Relaxed structures: NiCu2

A uniaxial stress strained NiCu2 along [11-20]. Positive strain is tensile. Indices refer to the conventional cell of the ordered crystal (P-3m1). On the cubic axes of the simpler crystal in which Ni and Cu aren't told apart, [11-20] is of the type <110>. The atoms and the rest of the lattice relaxed, so that the only stress is the imposed one.

NiCu2 (P-3m1), relaxed in LDA (VASP):
{"group": "P-3m1", "cell": {"a": 2.46, "c": 6.057}, "sites": [["Cu", "2d", "1/3", "2/3", 0.3307], ["Ni", "1a", 0, 0, 0]]}

NiCu2 (P-3m1), relaxed in OFR2 (VASP):
{"group": "P-3m1", "cell": {"a": 2.486, "c": 6.127}, "sites": [["Cu", "2d", "1/3", "2/3", 0.3305], ["Ni", "1a", 0, 0, 0]]}

NiCu2 (P-3m1), relaxed in HSE06 (our DFT code):
{"group": "P-3m1", "cell": {"a": 2.521, "c": 6.184}, "sites": [["Cu", "2d", "1/3", "2/3", 0.3295], ["Ni", "1a", 0, 0, 0]]}

NiCu2 (P-3m1), +0.75% uniaxial strain along [11-20], relaxed in r2SCAN (our DFT code):
{"group": "C2/m", "cell": {"a": 4.304, "b": 2.511, "c": 6.134, "beta": 90.32}, "sites": [["Cu", "4i", 0.1667, 0.5, 0.3306], ["Ni", "2a", 0, 0, 0]]}

NiCu2 (P-3m1), +0.75% uniaxial strain along [11-20], relaxed in PBEsol (our DFT code):
{"group": "C2/m", "cell": {"a": 4.292, "b": 2.504, "c": 6.113, "beta": 90.3}, "sites": [["Cu", "4i", 0.1667, 0.5, 0.3307], ["Ni", "2a", 0, 0, 0]]}

NiCu2 (P-3m1), +0.75% uniaxial strain along [11-20], relaxed in OFR2 (VASP):
{"group": "C2/m", "cell": {"a": 4.293, "b": 2.505, "c": 6.118, "beta": 90.3}, "sites": [["Cu", "4i", 0.1668, 0.5, 0.3305], ["Ni", "2a", 0, 0, 0]]}

NiCu2 (P-3m1), +0.75% uniaxial strain along [11-20], relaxed in HSE06 (our DFT code):
{"group": "C2/m", "cell": {"a": 4.347, "b": 2.54, "c": 6.18, "beta": 90.5}, "sites": [["Cu", "4i", 0.1665, 0.5, 0.3295], ["Ni", "2a", 0, 0, 0]]}

NiCu2 (P-3m1), +1.5% uniaxial strain along [11-20], relaxed in r2SCAN (our DFT code):
{"group": "C2/m", "cell": {"a": 4.29, "b": 2.53, "c": 6.126, "beta": 90.66}, "sites": [["Cu", "4i", 0.1668, 0.5, 0.3306], ["Ni", "2a", 0, 0, 0]]}

NiCu2 (P-3m1), +1.5% uniaxial strain along [11-20], relaxed in PBEsol (our DFT code):
{"group": "C2/m", "cell": {"a": 4.279, "b": 2.523, "c": 6.104, "beta": 90.62}, "sites": [["Cu", "4i", 0.1668, 0.5, 0.3307], ["Ni", "2a", 0, 0, 0]]}

NiCu2 (P-3m1), +1.5% uniaxial strain along [11-20], relaxed in OFR2 (VASP):
{"group": "C2/m", "cell": {"a": 4.279, "b": 2.524, "c": 6.109, "beta": 90.63}, "sites": [["Cu", "4i", 0.1669, 0.5, 0.3306], ["Ni", "2a", 0, 0, 0]]}

NiCu2 (P-3m1), +1.5% uniaxial strain along [11-20], relaxed in HSE06 (our DFT code):
{"group": "C2/m", "cell": {"a": 4.329, "b": 2.559, "c": 6.174, "beta": 90.9}, "sites": [["Cu", "4i", 0.1665, 0.5, 0.3295], ["Ni", "2a", 0, 0, 0]]}

NiCu2 (P-3m1), +2.25% uniaxial strain along [11-20], relaxed in r2SCAN (our DFT code):
{"group": "C2/m", "cell": {"a": 4.275, "b": 2.549, "c": 6.117, "beta": 91.09}, "sites": [["Cu", "4i", 0.1669, 0.5, 0.3306], ["Ni", "2a", 0, 0, 0]]}

NiCu2 (P-3m1), +2.25% uniaxial strain along [11-20], relaxed in PBEsol (our DFT code):
{"group": "C2/m", "cell": {"a": 4.264, "b": 2.542, "c": 6.095, "beta": 90.98}, "sites": [["Cu", "4i", 0.1669, 0.5, 0.3307], ["Ni", "2a", 0, 0, 0]]}

NiCu2 (P-3m1), +2.25% uniaxial strain along [11-20], relaxed in LDA (VASP):
{"group": "C2/m", "cell": {"a": 4.219, "b": 2.516, "c": 6.03, "beta": 91.02}, "sites": [["Cu", "4i", 0.1669, 0.5, 0.3306], ["Ni", "2a", 0, 0, 0]]}

NiCu2 (P-3m1), +2.25% uniaxial strain along [11-20], relaxed in OFR2 (VASP):
{"group": "C2/m", "cell": {"a": 4.265, "b": 2.542, "c": 6.1, "beta": 91.0}, "sites": [["Cu", "4i", 0.1669, 0.5, 0.3306], ["Ni", "2a", 0, 0, 0]]}

NiCu2 (P-3m1), +2.25% uniaxial strain along [11-20], relaxed in HSE06 (our DFT code):
{"group": "C2/m", "cell": {"a": 4.311, "b": 2.578, "c": 6.17, "beta": 91.36}, "sites": [["Cu", "4i", 0.1665, 0.5, 0.3295], ["Ni", "2a", 0, 0, 0]]}

NiCu2 (P-3m1), +2.25% uniaxial strain along [11-20], relaxed in vdW-DF2 (SIESTA):
{"group": "C2/m", "cell": {"a": 4.453, "b": 2.656, "c": 6.387, "beta": 91.47}, "sites": [["Cu", "4i", 0.1683, 0.5, 0.3305], ["Ni", "2a", 0, 0, 0]]}

NiCu2 (P-3m1), +2.25% uniaxial strain along [11-20], other dimensions held, relaxed in r2SCAN (our DFT code):
{"group": "C2/m", "cell": {"a": 4.318, "b": 2.549, "c": 6.143, "beta": 90.0}, "sites": [["Cu", "4i", 0.1664, 0.5, 0.6696], ["Ni", "2a", 0, 0, 0]]}

NiCu2 (P-3m1), +2.25% uniaxial strain along [11-20], other dimensions held, relaxed in PBEsol (our DFT code):
{"group": "C2/m", "cell": {"a": 4.305, "b": 2.542, "c": 6.122, "beta": 90.0}, "sites": [["Cu", "4i", 0.1664, 0.5, 0.6695], ["Ni", "2a", 0, 0, 0]]}

NiCu2 (P-3m1), +2.25% uniaxial strain along [11-20], other dimensions held, relaxed in OFR2 (VASP):
{"group": "C2/m", "cell": {"a": 4.306, "b": 2.542, "c": 6.127, "beta": 90.0}, "sites": [["Cu", "4i", 0.1662, 0.5, 0.6696], ["Ni", "2a", 0, 0, 0]]}

NiCu2 (P-3m1), +2.25% uniaxial strain along [11-20], other dimensions held, relaxed in HSE06 (our DFT code):
{"group": "C2/m", "cell": {"a": 4.367, "b": 2.578, "c": 6.184, "beta": 90.0}, "sites": [["Cu", "4i", 0.1659, 0.5, 0.6707], ["Ni", "2a", 0, 0, 0]]}
